Relaxed structures from a DFT study of Cu on Al's site in AlF3 (R-3c)

They can include metastable forms and reference structures, such as a clean host or a free molecule. Learned potentials proposed many of the starting structures, and made any amorphous part.

A periodic cell (Al15CuF48, charge -2), relaxed in r2SCAN:
64
Lattice="-4.884 -8.4593 0 -9.768 0 0 -4.884 -2.8198 -8.323" pbc="T T T"
Cu -9.768 -11.273 -8.318
F -14.24 -9.879 -7.264
F -16.083 -8.105 -7.263
F -11.183 -8.139 -7.305
F -13.628 -7.395 -7.267
F -6.894 -5.618 -7.307
F -8.866 -3.951 -7.252
F -11.216 -3.165 -7.299
F -9.028 -9.695 -7.155
F -8.752 -7.263 -7.25
F -11.675 -5.709 -7.247
F -13.646 -4.254 -7.159
F -6.624 -2.972 -7.159
Al -14.649 -8.459 -6.249
Al -9.731 -8.457 -6.247
Al -12.225 -4.262 -6.249
Al -7.342 -4.202 -6.249
F -10.779 -9.551 -5.224
F -15.672 -9.508 -5.214
F -13.229 -8.823 -5.217
F -15.045 -7.049 -5.215
F -10.211 -7.042 -5.203
F -8.331 -5.324 -5.207
F -10.76 -4.554 -5.203
F -5.865 -4.562 -5.234
F -12.647 -2.802 -5.232
F -8.34 -8.697 -5.062
F -13.122 -5.345 -5.058
F -7.827 -2.88 -5.06
Al -14.651 -5.64 -4.164
Al -9.766 -5.639 -4.162
Al -12.207 -1.41 -4.163
Al -7.324 -1.41 -4.162
F -11.704 -8.4 -3.265
F -6.411 -5.933 -3.27
F -11.192 -2.583 -3.262
F -6.885 -8.479 -3.094
F -13.666 -6.714 -3.093
F -8.774 -6.725 -3.12
F -11.202 -5.955 -3.116
F -9.324 -4.236 -3.12
F -4.487 -4.231 -3.112
F -6.302 -2.457 -3.109
F -3.859 -1.773 -3.113
F -8.753 -1.728 -3.101
Al -12.192 -7.08 -2.075
Al -7.306 -7.018 -2.079
Al -9.801 -2.818 -2.075
Al -4.882 -2.82 -2.078
F -12.913 -8.306 -1.167
F -5.882 -7.025 -1.173
F -10.498 -1.58 -1.165
F -10.667 -7.329 -1.073
F -7.853 -5.573 -1.078
F -10.778 -4.017 -1.076
F -5.902 -3.886 -1.06
F -3.448 -3.176 -1.064
F -5.292 -1.401 -1.063
F -8.316 -8.114 -1.026
F -12.637 -5.662 -1.019
F -8.347 -3.142 -1.022
Al -12.207 -4.229 -0.001
Al -7.323 -4.23 -0.002
Al -4.882 -0.001 -0.002

A periodic cell (Al15CuF48, atomic moments summing to 2 μB), relaxed in r2SCAN:
64
Lattice="-4.884 -8.4593 0 -9.768 0 0 -4.884 -2.8198 -8.323" pbc="T T T"
F -14.237 -9.874 -7.278
F -16.081 -8.109 -7.278
F -11.184 -8.139 -7.303
F -13.632 -7.395 -7.279
F -8.752 -7.363 -7.267
F -11.766 -5.656 -7.266
F -6.893 -5.617 -7.305
F -8.78 -3.9 -7.268
F -11.221 -3.163 -7.304
F -9.202 -9.843 -7.243
F -13.686 -4.025 -7.243
F -6.406 -3.05 -7.242
Al -14.65 -8.459 -6.242
Al -9.765 -8.45 -6.236
Al -12.199 -4.235 -6.236
Al -7.333 -4.234 -6.236
F -15.665 -9.524 -5.203
F -10.778 -9.541 -5.219
F -13.22 -8.806 -5.204
F -8.339 -8.769 -5.172
F -15.065 -7.047 -5.205
F -10.212 -7.043 -5.203
F -13.191 -5.309 -5.171
F -8.327 -5.325 -5.204
F -10.758 -4.551 -5.204
F -5.882 -4.567 -5.218
F -12.636 -2.812 -5.219
F -7.769 -2.84 -5.171
Al -14.65 -5.64 -4.163
Al -9.766 -5.639 -4.163
Al -12.208 -1.41 -4.163
Al -7.324 -1.41 -4.163
F -11.763 -8.439 -3.155
F -6.342 -5.971 -3.155
F -11.192 -2.509 -3.154
F -6.895 -8.467 -3.107
F -13.65 -6.713 -3.108
F -8.774 -6.728 -3.122
F -11.204 -5.954 -3.122
F -9.319 -4.236 -3.123
F -4.468 -4.232 -3.121
F -6.312 -2.473 -3.121
F -3.867 -1.755 -3.122
F -8.753 -1.738 -3.107
Al -12.199 -7.045 -2.09
Al -7.333 -7.044 -2.089
Al -9.766 -2.83 -2.089
Al -4.882 -2.82 -2.083
F -13.126 -8.229 -1.084
F -10.752 -7.379 -1.058
F -5.846 -7.254 -1.081
F -7.766 -5.624 -1.058
F -10.779 -3.916 -1.058
F -10.329 -1.437 -1.081
F -8.31 -8.116 -1.021
F -12.638 -5.662 -1.021
F -5.9 -3.883 -1.046
F -3.45 -3.169 -1.048
F -8.348 -3.141 -1.021
F -5.294 -1.405 -1.047
Al -12.208 -4.23 -0.001
Al -7.324 -4.23 -0.001
Cu -9.766 0 -0.001
Al -4.882 0 -0.001

A periodic cell (Al15CuF48, charge +2), relaxed in r2SCAN:
64
Lattice="-4.884 -8.4593 0 -9.768 0 0 -4.884 -2.8198 -8.323" pbc="T T T"
F -14.236 -9.882 -7.29
F -9.17 -9.91 -7.273
F -11.166 -8.154 -7.318
F -16.067 -8.107 -7.291
F -13.617 -7.41 -7.283
F -8.748 -7.418 -7.273
F -11.79 -5.634 -7.282
F -6.882 -5.615 -7.316
F -13.744 -4.025 -7.268
F -8.736 -3.892 -7.277
F -11.225 -3.162 -7.309
F -6.363 -3.009 -7.263
Al -14.643 -8.468 -6.24
Al -9.8 -8.42 -6.211
Al -7.343 -4.294 -6.214
Al -12.139 -4.227 -6.218
F -15.668 -9.534 -5.208
F -10.768 -9.54 -5.216
F -13.212 -8.817 -5.198
F -8.348 -8.822 -5.23
F -15.059 -7.05 -5.202
F -10.235 -7.039 -5.195
F -8.321 -5.368 -5.202
F -13.214 -5.284 -5.232
F -5.893 -4.58 -5.209
F -10.726 -4.546 -5.201
F -12.619 -2.832 -5.209
F -7.728 -2.842 -5.223
Al -14.644 -5.647 -4.165
Al -9.759 -5.648 -4.165
Al -12.201 -1.418 -4.165
Al -7.317 -1.417 -4.166
F -11.79 -8.453 -3.107
F -6.899 -8.465 -3.12
F -8.793 -6.75 -3.13
F -13.626 -6.715 -3.123
F -6.305 -6.012 -3.099
F -11.198 -5.927 -3.128
F -9.284 -4.257 -3.135
F -4.46 -4.245 -3.129
F -11.169 -2.474 -3.102
F -6.306 -2.477 -3.133
F -8.749 -1.755 -3.114
F -3.849 -1.76 -3.121
Al -7.38 -7.068 -2.114
Al -12.176 -7.001 -2.116
Al -9.719 -2.875 -2.12
Al -4.875 -2.827 -2.091
F -13.156 -8.287 -1.068
F -10.784 -7.403 -1.054
F -5.779 -7.27 -1.058
F -10.771 -3.876 -1.058
F -10.35 -1.385 -1.054
F -8.297 -8.133 -1.024
F -12.637 -5.679 -1.016
F -7.727 -5.661 -1.05
F -5.903 -3.885 -1.05
F -3.452 -3.188 -1.04
F -8.351 -3.14 -1.014
F -5.283 -1.414 -1.041
Al -12.201 -4.237 -0.004
Al -7.317 -4.237 -0.004
Cu -9.757 -0.007 -0.003
Al -4.876 -0.008 -0.004

A periodic cell (Al15CuF48, charge -4), relaxed in r2SCAN:
64
Lattice="-4.884 -8.4593 0 -9.768 0 0 -4.884 -2.8198 -8.323" pbc="T T T"
Al -12.255 -7.028 -8.295
F -13.7 -7.438 -7.276
F -8.792 -7.337 -7.256
F -6.953 -5.715 -7.306
F -8.86 -3.987 -7.268
F -11.167 -3.208 -7.324
F -14.237 -9.894 -7.244
F -16.134 -8.154 -7.247
F -11.254 -8.108 -7.244
F -13.668 -4.04 -7.249
F -9.115 -9.812 -7.126
F -11.852 -5.724 -7.137
F -6.468 -3.128 -7.054
Al -9.774 -8.522 -6.258
Al -7.389 -4.275 -6.254
Al -12.287 -4.202 -6.282
Al -14.697 -8.505 -6.244
F -15.69 -9.619 -5.29
F -10.298 -7.077 -5.274
F -10.856 -9.588 -5.237
F -13.28 -8.848 -5.195
F -15.056 -7.09 -5.229
F -8.412 -5.352 -5.248
F -5.973 -4.669 -5.185
F -10.834 -4.592 -5.199
F -12.664 -2.79 -5.238
F -8.393 -8.735 -5.095
F -13.24 -5.287 -5.117
F -7.895 -2.902 -5.087
Al -7.337 -9.864 -4.156
Al -9.821 -5.729 -4.154
Al -7.383 -1.452 -4.166
Al -4.914 -5.675 -4.144
F -11.739 -8.449 -3.273
F -11.241 -2.673 -3.264
F -6.765 -8.609 -3.203
F -8.93 -6.782 -3.191
F -6.363 -6.071 -3.229
F -9.369 -4.27 -3.153
F -4.544 -4.183 -3.19
F -6.345 -2.489 -3.159
F -3.889 -1.821 -3.151
F -13.623 -6.744 -3.149
F -11.312 -5.974 -3.139
F -8.799 -1.785 -3.081
Al -12.197 -7.147 -2.055
Al -9.881 -2.915 -2.094
Al -4.92 -2.808 -2.09
Al -6.3 -6.785 -1.503
F -5.215 -5.437 -1.213
F -5.256 -1.297 -1.183
F -12.857 -8.418 -1.137
F -10.68 -7.298 -1.06
F -10.858 -4.156 -1.119
F -3.507 -3.244 -1.072
F -12.611 -5.774 -0.973
F -7.683 -5.58 -1.032
F -8.486 -3.237 -1.002
F -10.539 -1.795 -1.025
F -8.296 -8.14 -0.945
F -6.11 -3.415 -0.937
Cu -5.197 -8.289 -0.435
Al -9.701 -8.438 -0.061
Al -2.499 -4.312 -0.019

A periodic cell (Al15CuF48, charge -3, atomic moments summing to 0.6 μB), relaxed in r2SCAN:
64
Lattice="-4.884 -8.4593 0 -9.768 0 0 -4.884 -2.8198 -8.323" pbc="T T T"
Al -12.222 -7.078 -8.32
F -14.238 -9.893 -7.257
F -16.12 -8.157 -7.26
F -13.678 -7.426 -7.299
F -8.778 -7.335 -7.275
F -6.926 -5.675 -7.29
F -8.838 -3.953 -7.282
F -11.182 -3.184 -7.306
F -9.17 -9.804 -7.16
F -11.247 -8.13 -7.235
F -11.806 -5.707 -7.226
F -13.665 -4.034 -7.222
F -6.519 -3.059 -7.076
Al -14.669 -8.484 -6.254
Al -9.764 -8.507 -6.254
Al -12.282 -4.223 -6.277
Al -7.369 -4.242 -6.236
F -15.057 -7.061 -5.262
F -10.807 -9.576 -5.191
F -15.666 -9.543 -5.217
F -13.244 -8.831 -5.209
F -10.252 -7.078 -5.245
F -8.383 -5.337 -5.237
F -10.817 -4.6 -5.212
F -5.937 -4.6 -5.18
F -12.629 -2.787 -5.217
F -8.35 -8.736 -5.112
F -13.23 -5.289 -5.114
F -7.874 -2.883 -5.075
Al -9.793 -5.705 -4.15
Al -7.356 -1.435 -4.153
Al -7.33 -9.856 -4.145
Al -4.927 -5.675 -4.148
F -6.428 -6.09 -3.302
F -11.731 -8.455 -3.215
F -13.638 -6.77 -3.189
F -8.872 -6.742 -3.153
F -9.369 -4.241 -3.154
F -11.222 -2.585 -3.209
F -6.867 -8.519 -3.116
F -11.279 -5.971 -3.143
F -4.539 -4.256 -3.094
F -6.336 -2.495 -3.119
F -3.889 -1.801 -3.137
F -8.784 -1.747 -3.088
Al -12.223 -7.096 -2.075
Al -9.818 -2.875 -2.073
Al -4.9 -2.821 -2.081
Al -6.763 -7.082 -1.734
F -5.361 -6.033 -1.215
F -13.017 -8.263 -1.136
F -10.724 -7.34 -1.057
F -10.79 -4.074 -1.069
F -8.366 -3.218 -1.05
F -3.456 -3.189 -1.068
F -5.295 -1.371 -1.106
F -8.341 -8.113 -1.03
F -12.617 -5.675 -1.034
F -7.761 -5.643 -1.034
F -5.949 -3.719 -0.982
F -10.432 -1.699 -1.036
Cu -5.263 -8.205 -0.379
Al -9.746 -8.451 -0.037
Al -12.23 -4.268 -0.007

A periodic cell (Al15CuF48, charge -1, atomic moments summing to 1 μB), relaxed in r2SCAN:
64
Lattice="-4.884 -8.4593 0 -9.768 0 0 -4.884 -2.8198 -8.323" pbc="T T T"
F -14.236 -9.875 -7.273
F -16.084 -8.113 -7.274
F -11.192 -8.146 -7.309
F -13.633 -7.395 -7.276
F -8.757 -7.35 -7.275
F -11.718 -5.691 -7.251
F -6.906 -5.626 -7.297
F -8.826 -3.924 -7.257
F -11.207 -3.167 -7.29
F -9.208 -9.826 -7.231
F -13.633 -4.118 -7.175
F -6.517 -3.055 -7.188
Al -9.758 -8.475 -6.255
Al -14.649 -8.46 -6.246
Al -12.204 -4.259 -6.233
Al -7.347 -4.219 -6.233
F -10.781 -9.552 -5.219
F -15.668 -9.517 -5.21
F -13.224 -8.814 -5.211
F -10.198 -7.052 -5.211
F -15.057 -7.05 -5.21
F -8.332 -5.33 -5.202
F -10.755 -4.553 -5.196
F -5.881 -4.572 -5.218
F -12.628 -2.813 -5.212
F -8.343 -8.761 -5.148
F -13.158 -5.336 -5.117
F -7.804 -2.857 -5.112
Al -14.65 -5.64 -4.163
Al -9.766 -5.64 -4.163
Al -12.207 -1.41 -4.162
Al -7.324 -1.41 -4.162
F -11.726 -8.422 -3.213
F -6.375 -5.942 -3.208
F -11.189 -2.519 -3.177
F -6.904 -8.467 -3.113
F -13.65 -6.707 -3.107
F -8.777 -6.726 -3.129
F -11.2 -5.949 -3.123
F -9.335 -4.226 -3.114
F -4.475 -4.23 -3.115
F -6.307 -2.465 -3.114
F -3.863 -1.763 -3.116
F -8.75 -1.727 -3.106
Al -12.185 -7.06 -2.092
Al -7.328 -7.021 -2.093
Al -9.774 -2.803 -2.07
Al -4.882 -2.819 -2.08
F -13.015 -8.223 -1.137
F -10.705 -7.355 -1.068
F -5.899 -7.161 -1.15
F -7.813 -5.588 -1.075
F -10.774 -3.93 -1.051
F -3.448 -3.167 -1.052
F -10.324 -1.453 -1.093
F -5.296 -1.405 -1.053
F -8.325 -8.113 -1.035
F -12.625 -5.653 -1.028
F -5.898 -3.885 -1.05
F -8.339 -3.134 -1.018
Al -12.207 -4.229 -0.001
Al -7.324 -4.23 -0.001
Cu -9.765 0 -0.001
Al -4.882 0 -0.001

A periodic cell (Al15CuF48, charge +1, atomic moments summing to 1 μB), relaxed in r2SCAN:
64
Lattice="-4.884 -8.4593 0 -9.768 0 0 -4.884 -2.8198 -8.323" pbc="T T T"
F -14.241 -9.874 -7.283
F -9.197 -9.87 -7.251
F -16.077 -8.102 -7.283
F -11.172 -8.138 -7.308
F -13.625 -7.402 -7.279
F -8.754 -7.384 -7.271
F -11.784 -5.642 -7.272
F -6.898 -5.611 -7.307
F -13.716 -4.014 -7.261
F -8.767 -3.892 -7.268
F -11.224 -3.161 -7.301
F -6.388 -3.035 -7.25
Al -14.65 -8.46 -6.241
Al -9.778 -8.436 -6.223
Al -7.344 -4.251 -6.226
Al -12.176 -4.227 -6.227
F -15.673 -9.524 -5.209
F -10.775 -9.533 -5.212
F -13.22 -8.809 -5.201
F -8.346 -8.784 -5.187
F -15.062 -7.044 -5.202
F -10.22 -7.037 -5.201
F -13.207 -5.294 -5.202
F -8.329 -5.336 -5.202
F -5.895 -4.572 -5.212
F -10.752 -4.549 -5.2
F -12.634 -2.817 -5.216
F -7.754 -2.837 -5.187
Al -14.65 -5.639 -4.163
Al -9.766 -5.64 -4.163
Al -12.208 -1.41 -4.163
Al -7.324 -1.41 -4.163
F -6.898 -8.462 -3.109
F -11.777 -8.442 -3.137
F -13.637 -6.707 -3.114
F -8.78 -6.73 -3.125
F -6.324 -5.985 -3.123
F -11.203 -5.944 -3.124
F -9.312 -4.242 -3.124
F -4.47 -4.235 -3.124
F -11.186 -2.495 -3.138
F -6.311 -2.469 -3.124
F -3.858 -1.755 -3.117
F -8.757 -1.746 -3.112
Al -7.355 -7.052 -2.098
Al -12.188 -7.028 -2.099
Al -9.754 -2.844 -2.103
Al -4.881 -2.819 -2.085
F -13.144 -8.245 -1.075
F -10.765 -7.388 -1.057
F -5.815 -7.265 -1.065
F -7.747 -5.637 -1.054
F -10.778 -3.896 -1.055
F -10.336 -1.41 -1.074
F -8.308 -8.118 -1.024
F -12.635 -5.669 -1.019
F -5.907 -3.877 -1.046
F -3.455 -3.177 -1.042
F -8.359 -3.141 -1.017
F -5.29 -1.405 -1.042
Al -12.208 -4.23 -0.001
Al -7.324 -4.229 -0.001
Cu -9.766 0 -0.002
Al -4.881 0 -0.001

A periodic cell (Al37CuF114, charge -2), relaxed in r2SCAN:
152
Lattice="0 0 -12.4844 7.326 9.8692 4.1615 12.21 -1.4099 -4.1615" pbc="T T T"
Cu 12.208 -1.405 -16.64
F 12.947 0.168 -15.469
Al 12.248 1.411 -14.562
F 6.339 0.331 -13.497
F 11.193 0.35 -13.509
F 8.758 1.058 -13.52
F 11.765 2.833 -13.517
F 13.643 1.189 -13.376
Al 4.859 0.015 -12.486
Al 9.769 -0.014 -12.488
Al 12.211 4.228 -12.494
F 10.775 3.902 -11.453
F 12.628 5.646 -11.458
F 10.785 -1.057 -11.431
F 3.453 -0.359 -11.447
F 8.339 -0.301 -11.394
F 5.297 1.409 -11.418
F 10.182 1.415 -11.443
F 3.45 3.177 -11.433
F 8.336 3.157 -11.438
F 13.232 3.173 -11.446
F 5.893 3.882 -11.438
F 15.67 3.882 -11.447
F 15.546 7.316 -11.403
F 17.799 8.309 -11.309
Al 4.871 2.824 -10.391
Al 9.777 2.826 -10.403
Al 14.662 2.816 -10.405
Al 12.208 7.063 -10.416
Al 17.075 7.081 -10.401
F 6.892 0.003 -9.356
F 11.804 0.001 -9.377
F 3.865 1.755 -9.358
F 8.752 1.766 -9.362
F 13.643 1.758 -9.364
F 6.309 2.479 -9.351
F 11.236 2.497 -9.414
F 9.357 4.232 -9.361
F 14.229 4.228 -9.37
F 6.321 5.845 -9.404
F 11.196 5.986 -9.39
F 16.085 5.953 -9.355
F 8.744 6.699 -9.361
F 13.636 6.707 -9.371
F 11.803 8.469 -9.374
F 2.033 0.001 -9.348
F 4.443 4.214 -9.336
F 16.57 8.4 -9.214
Al 2.43 1.416 -8.327
Al 7.329 1.409 -8.314
Al 12.199 1.402 -8.32
Al 14.654 5.641 -8.333
Al 4.91 5.654 -8.325
Al 9.769 5.669 -8.321
F 10.675 1.13 -7.433
F 3.461 0.343 -7.282
F 8.314 0.325 -7.292
F 13.226 0.351 -7.299
F 1.019 1.057 -7.27
F 5.892 1.07 -7.277
F 7.742 2.823 -7.275
F 12.623 2.814 -7.288
F 10.781 4.543 -7.31
F 5.898 4.577 -7.257
F 15.654 4.56 -7.291
F 8.353 5.291 -7.272
F 13.217 5.293 -7.297
F 5.289 7.058 -7.286
F 15.056 7.052 -7.283
F 13.223 8.809 -7.286
F 2.897 2.797 -7.233
F 10.311 6.985 -7.241
F 8.325 8.442 -7.149
Al 12.2 4.22 -6.255
Al 0 0 -6.242
Al 4.886 -0.011 -6.242
Al 9.786 0.032 -6.245
Al 7.337 4.238 -6.23
Al 9.751 8.426 -6.24
Al 14.65 8.469 -6.243
F 11.213 0.017 -5.339
F 16.64 5.661 -5.252
F 6.314 -0.351 -5.2
F 4.48 1.406 -5.202
F 14.247 1.401 -5.199
F 9.226 1.473 -5.244
F 6.319 3.165 -5.188
F 11.184 3.167 -5.212
F 3.882 3.898 -5.193
F 8.755 3.914 -5.175
F 13.638 3.882 -5.229
F 6.914 5.644 -5.197
F 11.795 5.635 -5.21
F 13.644 7.388 -5.208
F 18.517 7.401 -5.215
F 6.311 8.107 -5.187
F 11.222 8.134 -5.193
F 16.076 8.115 -5.203
F 8.86 7.33 -5.054
Al 4.882 2.817 -4.152
Al 9.768 2.79 -4.163
Al 14.626 2.805 -4.16
Al 12.208 7.05 -4.171
Al 17.106 7.043 -4.158
Al 7.337 7.056 -4.166
F 2.966 0.058 -3.27
F 7.733 -0.01 -3.111
F 5.901 1.752 -3.114
F 10.794 1.759 -3.124
F 3.451 2.505 -3.129
F 8.341 2.472 -3.095
F 13.215 2.617 -3.08
F 5.307 4.23 -3.114
F 10.179 4.226 -3.124
F 15.093 4.245 -3.149
F 8.3 5.962 -3.071
F 13.227 5.979 -3.135
F 5.893 6.7 -3.122
F 10.784 6.692 -3.123
F 15.671 6.705 -3.128
F 7.732 8.457 -3.108
F 12.645 8.456 -3.13
F 17.503 8.458 -3.138
Al 2.46 1.377 -2.083
Al 7.328 1.396 -2.068
Al 4.874 5.643 -2.08
Al 9.76 5.633 -2.082
Al 14.665 5.634 -2.094
F 1.731 0.151 -1.175
F 3.988 1.141 -1.082
F 16.086 5.282 -1.052
F 14.239 7.05 -1.067
F 11.198 8.76 -1.091
F 8.752 9.515 -1.055
F 6.909 2.813 -1.027
F 3.866 4.577 -1.038
F 8.762 4.557 -1.032
F 13.643 4.577 -1.047
F 6.304 5.286 -1.04
F 11.2 5.302 -1.047
F 9.355 7.044 -1.042
F 16.084 8.818 -1.037
Al 7.326 4.232 0.01
Al 14.678 8.444 0.001
Al 9.768 8.472 0.003
F 5.893 7.272 0.894
F 7.771 5.627 1.032
F 10.779 7.4 1.034
F 8.344 8.108 1.023
F 13.197 8.129 1.012
Al 7.29 7.05 2.079
F 6.596 8.294 2.988

A periodic cell (Al37CuF114, atomic moments summing to 2 μB), relaxed in r2SCAN:
152
Lattice="0 0 -12.4844 7.326 9.8692 4.1615 12.21 -1.4099 -4.1615" pbc="T T T"
F 12.752 0.026 -15.565
Al 12.211 1.42 -14.554
F 6.315 0.341 -13.521
F 11.196 0.338 -13.531
F 8.756 1.063 -13.525
F 13.638 1.091 -13.498
F 11.779 2.826 -13.521
Al 4.878 0.001 -12.485
Al 9.766 -0.001 -12.482
Al 12.209 4.234 -12.482
F 3.433 -0.346 -11.456
F 10.781 -1.066 -11.444
F 8.335 -0.337 -11.438
F 5.294 1.408 -11.44
F 10.188 1.411 -11.445
F 3.45 3.163 -11.441
F 8.336 3.158 -11.445
F 13.223 3.164 -11.445
F 5.895 3.886 -11.445
F 10.778 3.892 -11.443
F 15.667 3.893 -11.442
F 12.63 5.642 -11.442
F 15.649 7.382 -11.433
F 18.021 8.211 -11.402
Al 4.881 2.822 -10.402
Al 9.768 2.822 -10.404
Al 14.654 2.821 -10.404
Al 17.084 7.045 -10.392
Al 12.211 7.053 -10.404
F 2.02 0.003 -9.369
F 6.902 0.001 -9.365
F 11.793 0 -9.364
F 3.869 1.754 -9.363
F 8.755 1.754 -9.363
F 13.642 1.752 -9.362
F 6.313 2.48 -9.365
F 11.202 2.482 -9.37
F 4.463 4.229 -9.36
F 9.346 4.235 -9.365
F 14.229 4.228 -9.362
F 6.316 5.964 -9.374
F 11.193 5.988 -9.366
F 16.083 5.968 -9.359
F 8.744 6.723 -9.351
F 13.639 6.707 -9.362
F 11.791 8.463 -9.366
F 16.655 8.445 -9.336
Al 2.441 1.411 -8.321
Al 7.322 1.411 -8.325
Al 12.209 1.41 -8.325
Al 4.888 5.644 -8.323
Al 9.766 5.645 -8.322
Al 14.649 5.637 -8.32
F 3.454 0.34 -7.283
F 8.326 0.334 -7.286
F 13.217 0.341 -7.277
F 1.013 1.066 -7.282
F 5.892 1.07 -7.284
F 10.758 1.078 -7.309
F 2.866 2.819 -7.276
F 7.744 2.82 -7.284
F 12.626 2.817 -7.282
F 5.898 4.58 -7.279
F 10.779 4.569 -7.286
F 15.659 4.568 -7.281
F 8.34 5.299 -7.28
F 13.219 5.297 -7.281
F 10.203 7.041 -7.271
F 15.068 7.05 -7.283
F 5.31 7.068 -7.294
F 13.215 8.801 -7.28
F 8.299 8.681 -7.242
Al 9.759 0.007 -6.254
Al 0 0 -6.242
Al 4.886 -0.001 -6.242
Al 7.329 4.231 -6.241
Al 12.207 4.228 -6.243
Al 9.777 8.452 -6.231
Al 14.65 8.461 -6.242
F 6.321 -0.342 -5.204
F 11.237 -0.222 -5.242
F 4.468 1.409 -5.202
F 9.333 1.418 -5.213
F 14.226 1.391 -5.19
F 6.317 3.162 -5.203
F 11.196 3.16 -5.204
F 3.876 3.891 -5.204
F 8.757 3.89 -5.198
F 13.638 3.88 -5.205
F 6.91 5.642 -5.202
F 11.792 5.639 -5.201
F 16.67 5.641 -5.208
F 8.777 7.382 -5.175
F 13.644 7.389 -5.2
F 18.523 7.393 -5.203
F 6.319 8.118 -5.207
F 11.21 8.125 -5.198
F 16.082 8.119 -5.201
Al 4.887 2.822 -4.164
Al 9.77 2.814 -4.162
Al 14.648 2.815 -4.161
Al 7.327 7.049 -4.16
Al 12.214 7.048 -4.159
Al 17.094 7.048 -4.163
F 2.881 0.014 -3.148
F 7.745 -0.003 -3.118
F 10.792 1.736 -3.133
F 5.896 1.752 -3.122
F 3.452 2.492 -3.125
F 8.343 2.471 -3.118
F 13.22 2.496 -3.11
F 5.307 4.231 -3.122
F 10.19 4.224 -3.119
F 15.073 4.23 -3.125
F 8.334 5.978 -3.115
F 13.223 5.979 -3.12
F 5.894 6.708 -3.122
F 10.781 6.705 -3.122
F 15.667 6.706 -3.121
F 7.743 8.459 -3.12
F 12.634 8.458 -3.119
F 17.516 8.456 -3.115
Al 2.452 1.414 -2.093
Al 7.325 1.406 -2.08
Al 4.882 5.638 -2.081
Al 9.768 5.637 -2.081
Al 14.655 5.637 -2.082
F 1.514 0.248 -1.082
F 3.887 1.078 -1.051
F 6.905 2.817 -1.042
F 3.869 4.566 -1.042
F 8.758 4.567 -1.042
F 13.641 4.573 -1.039
F 6.312 5.295 -1.04
F 11.199 5.302 -1.039
F 16.085 5.296 -1.044
F 9.348 7.048 -1.039
F 14.241 7.051 -1.044
F 11.2 8.796 -1.047
F 16.102 8.805 -1.028
F 8.755 9.525 -1.041
Cu 0 0 0
Al 7.327 4.225 -0.002
Al 9.77 8.46 -0.002
Al 14.658 8.458 0
F 7.757 5.633 1.037
F 5.898 7.369 1.014
F 10.78 7.396 1.04
F 8.339 8.122 1.047
F 13.221 8.119 1.037
Al 7.325 7.039 2.069
F 6.784 8.433 3.08
